Relaxed structures: GeO2

Films of GeO2 with (100) faces were cut to different thicknesses. Each has the bulk's composition, and bare surfaces. The in-plane lattice was held at the bulk's, and all atoms relaxed.

The (100) surface of GeO2 (P41212), 5.0 Å film, relaxed in PBEsol (VASP):
12
Lattice="4.9792 0 0 0 7.1826 0 0 0 16.2827" pbc="T T F"
O 3.805 1.504 7.024
O 1.315 3.883 7.024
O 3.943 5.64 7.077
O 1.454 6.93 7.077
Ge 0.629 5.443 7.567
Ge 3.119 7.127 7.567
Ge 4.35 1.852 8.716
Ge 1.86 3.535 8.716
O 1.036 2.049 9.206
O 3.525 3.338 9.206
O 3.664 0.291 9.259
O 1.175 5.096 9.259

The (100) surface of GeO2 (P41212), 7.4 Å film, relaxed in PBEsol (VASP):
18
Lattice="4.9792 0 0 0 7.1826 0 0 0 18.7658" pbc="T T F"
O 4.118 5.682 6.936
O 1.628 6.887 6.936
Ge 0.66 5.674 7.779
Ge 3.149 6.896 7.78
O 3.974 1.246 7.87
O 1.484 4.141 7.87
O 1.413 1.896 9.383
Ge 4.639 1.862 9.383
Ge 2.149 3.525 9.383
O 3.903 3.491 9.383
O 2.736 6.217 9.383
O 0.246 6.353 9.383
O 3.973 1.246 10.896
O 1.484 4.141 10.896
Ge 0.66 5.674 10.986
Ge 3.149 6.896 10.986
O 4.118 5.682 11.83
O 1.628 6.887 11.83

The (100) surface of GeO2 (P41212), 9.9 Å film, relaxed in PBEsol (VASP):
24
Lattice="4.9792 0 0 0 7.1826 0 0 0 21.2488" pbc="T T F"
O 2.902 1.71 7.02
O 1.204 4.011 7.308
O 3.866 5.775 7.258
O 1.329 6.861 7.496
Ge 3.007 0.077 7.727
Ge 0.45 5.447 8.017
Ge 2.137 2.828 8.188
O 3.553 3.308 9.173
O 3.763 0.361 9.3
O 1.152 1.971 9.38
O 0.747 5.244 9.719
Ge 4.445 1.911 9.827
Ge 0.534 5.502 11.422
O 4.232 1.653 11.53
O 1.217 3.953 11.949
O 3.828 5.562 11.869
O 1.426 6.9 12.076
Ge 2.842 6.42 13.061
Ge 4.529 1.855 13.232
Ge 1.972 3.668 13.522
O 3.65 3.27 13.753
O 3.775 0.42 13.941
O 1.113 2.183 13.991
O 2.077 5.301 14.228
